Relaxed structures: CdZnS2

In CdZnS2, every Zn atom was replaced by Mg, Mn or Hg. Each began in the structure of CdZnS2, and the atoms and the lattice relaxed within its symmetry.

CdMnS2 (P3m1), spin-polarized, not the ground state, relaxed in PBEsol (VASP):
{"group": "P3m1", "cell": {"a": 4.031, "c": 6.524}, "sites": [["Cd", "1c", "2/3", "1/3", 0.5041], ["Mn", "1b", "1/3", "2/3", 0.996], ["S", "1b", "1/3", "2/3", 0.3592], ["S", "1c", "2/3", "1/3", 0.8906]]}

CdMnS2 (P3m1), held on the lattice of CdZnS2, spin-polarized, relaxed in PBEsol (VASP):
{"group": "P3m1", "cell": {"a": 3.94, "c": 6.534}, "sites": [["Cd", "1c", "2/3", "1/3", 0.5077], ["Mn", "1b", "1/3", "2/3", 0.9985], ["S", "1b", "1/3", "2/3", 0.3558], ["S", "1c", "2/3", "1/3", 0.8881]]}
